Relaxed structures: Ag2AuAl

In Ag2AuAl, every Ag atom was replaced by Ni, Zn or Pt. Each began in the structure of Ag2AuAl, and the atoms and the lattice relaxed within its symmetry.

Ag2AuAl (P4/mmm), relaxed in PBEsol (VASP):
{"group": "P4/mmm", "cell": {"a": 2.907, "c": 7.724}, "sites": [["Ag", "2g", 0, 0, 0.2644], ["Al", "1d", 0.5, 0.5, 0.5], ["Au", "1c", 0.5, 0.5, 0]]}

Ag2AuAl (P4/mmm), relaxed in LDA (Quantum ESPRESSO):
{"group": "P4/mmm", "cell": {"a": 2.883, "c": 7.578}, "sites": [["Ag", "2g", 0, 0, 0.2652], ["Al", "1d", 0.5, 0.5, 0.5], ["Au", "1c", 0.5, 0.5, 0]]}

Ag2AuAl (P4/mmm), relaxed in MS1 (VASP):
{"group": "P4/mmm", "cell": {"a": 2.951, "c": 7.534}, "sites": [["Ag", "2g", 0, 0, 0.2666], ["Al", "1d", 0.5, 0.5, 0.5], ["Au", "1c", 0.5, 0.5, 0]]}

Ag2AuAl (P4/mmm), relaxed in HSE06 (VASP):
{"group": "P4/mmm", "cell": {"a": 2.943, "c": 7.846}, "sites": [["Ag", "2g", 0, 0, 0.2643], ["Al", "1d", 0.5, 0.5, 0.5], ["Au", "1c", 0.5, 0.5, 0]]}

Ni2AuAl (P4/mmm), unstable to distortion according to a learned potential, relaxed in PBEsol (VASP):
{"group": "P4/mmm", "cell": {"a": 2.911, "c": 5.973}, "sites": [["Al", "1d", 0.5, 0.5, 0.5], ["Au", "1c", 0.5, 0.5, 0], ["Ni", "2g", 0, 0, 0.2787]]}

Ni2AuAl (P4/mmm), unstable to distortion according to a learned potential, relaxed in LDA (Quantum ESPRESSO):
{"group": "P4/mmm", "cell": {"a": 2.87, "c": 5.964}, "sites": [["Al", "1d", 0.5, 0.5, 0.5], ["Au", "1c", 0.5, 0.5, 0], ["Ni", "2g", 0, 0, 0.2796]]}

Ni2AuAl (P4/mmm), unstable to distortion according to a learned potential, relaxed in r2SCAN (VASP):
{"group": "P4/mmm", "cell": {"a": 2.899, "c": 6.092}, "sites": [["Al", "1d", 0.5, 0.5, 0.5], ["Au", "1c", 0.5, 0.5, 0], ["Ni", "2g", 0, 0, 0.2811]]}

Ni2AuAl (P4/mmm), unstable to distortion according to a learned potential, relaxed in MS1 (VASP):
{"group": "P4/mmm", "cell": {"a": 2.981, "c": 5.685}, "sites": [["Al", "1d", 0.5, 0.5, 0.5], ["Au", "1c", 0.5, 0.5, 0], ["Ni", "2g", 0, 0, 0.2758]]}

Zn2AuAl (P4/mmm), relaxed in LDA (Quantum ESPRESSO):
{"group": "P4/mmm", "cell": {"a": 2.772, "c": 7.725}, "sites": [["Al", "1d", 0.5, 0.5, 0.5], ["Au", "1c", 0.5, 0.5, 0], ["Zn", "2g", 0, 0, 0.2531]]}

Zn2AuAl (P4/mmm), relaxed in r2SCAN (VASP):
{"group": "P4/mmm", "cell": {"a": 2.808, "c": 7.866}, "sites": [["Al", "1d", 0.5, 0.5, 0.5], ["Au", "1c", 0.5, 0.5, 0], ["Zn", "2g", 0, 0, 0.2557]]}

Zn2AuAl (P4/mmm), relaxed in MS1 (VASP):
{"group": "P4/mmm", "cell": {"a": 2.787, "c": 7.904}, "sites": [["Al", "1d", 0.5, 0.5, 0.5], ["Au", "1c", 0.5, 0.5, 0], ["Zn", "2g", 0, 0, 0.2542]]}

Pt2AuAl (P4/mmm), relaxed in PBEsol (VASP):
{"group": "P4/mmm", "cell": {"a": 2.868, "c": 7.318}, "sites": [["Al", "1d", 0.5, 0.5, 0.5], ["Au", "1c", 0.5, 0.5, 0], ["Pt", "2g", 0, 0, 0.2818]]}

Pt2AuAl (P4/mmm), relaxed in LDA (Quantum ESPRESSO):
{"group": "P4/mmm", "cell": {"a": 2.846, "c": 7.258}, "sites": [["Al", "1d", 0.5, 0.5, 0.5], ["Au", "1c", 0.5, 0.5, 0], ["Pt", "2g", 0, 0, 0.2816]]}

Pt2AuAl (P4/mmm), relaxed in r2SCAN (VASP):
{"group": "P4/mmm", "cell": {"a": 2.88, "c": 7.392}, "sites": [["Al", "1d", 0.5, 0.5, 0.5], ["Au", "1c", 0.5, 0.5, 0], ["Pt", "2g", 0, 0, 0.2851]]}

Pt2AuAl (P4/mmm), relaxed in MS1 (VASP):
{"group": "P4/mmm", "cell": {"a": 2.848, "c": 7.363}, "sites": [["Al", "1d", 0.5, 0.5, 0.5], ["Au", "1c", 0.5, 0.5, 0], ["Pt", "2g", 0, 0, 0.2809]]}

Pt2AuAl (P4/mmm), relaxed in HSE06 (VASP):
{"group": "P4/mmm", "cell": {"a": 2.886, "c": 7.331}, "sites": [["Al", "1d", 0.5, 0.5, 0.5], ["Au", "1c", 0.5, 0.5, 0], ["Pt", "2g", 0, 0, 0.2858]]}

Zn2AuAl (P4/mmm), held on the lattice of Ag2AuAl, relaxed in PBEsol (VASP):
{"group": "P4/mmm", "cell": {"a": 2.907, "c": 7.725}, "sites": [["Al", "1d", 0.5, 0.5, 0.5], ["Au", "1c", 0.5, 0.5, 0], ["Zn", "2g", 0, 0, 0.2456]]}

Zn2AuAl (P4/mmm), held on the lattice of Ag2AuAl, relaxed in LDA (Quantum ESPRESSO):
{"group": "P4/mmm", "cell": {"a": 2.883, "c": 7.576}, "sites": [["Al", "1d", 0.5, 0.5, 0.5], ["Au", "1c", 0.5, 0.5, 0], ["Zn", "2g", 0, 0, 0.2453]]}

Zn2AuAl (P4/mmm), held on the lattice of Ag2AuAl, relaxed in r2SCAN (VASP):
{"group": "P4/mmm", "cell": {"a": 2.908, "c": 7.942}, "sites": [["Al", "1d", 0.5, 0.5, 0.5], ["Au", "1c", 0.5, 0.5, 0], ["Zn", "2g", 0, 0, 0.2488]]}

Zn2AuAl (P4/mmm), held on the lattice of Ag2AuAl, relaxed in MS1 (VASP):
{"group": "P4/mmm", "cell": {"a": 2.951, "c": 7.534}, "sites": [["Al", "1d", 0.5, 0.5, 0.5], ["Au", "1c", 0.5, 0.5, 0], ["Zn", "2g", 0, 0, 0.2426]]}
